Relaxed structures: MoAs2

The crystal structure of MoAs2 was changed from C2/m to C2 or pyrite. The composition was held, and the atoms and the lattice relaxed within each structure's symmetry.

MoAs2 (C2/m), started as C2/m, relaxed in PBEsol (GPAW):
{"group": "C2/m", "cell": {"a": 9.046, "b": 3.28, "c": 7.681, "beta": 119.14}, "sites": [["As", "4i", 0.098, 0.5, 0.893], ["As", "4i", 0.1461, 0, 0.5323], ["Mo", "4i", 0.1532, 0, 0.2009]]}

MoAs2 (Pa-3), spin-polarized, unstable to distortion according to a learned potential, relaxed in PBEsol (GPAW):
{"group": "Pa-3", "cell": {"a": 6.187}, "sites": [["As", "8c", 0.117, 0.617, 0.883], ["Mo", "4a", 0, 0, 0]]}
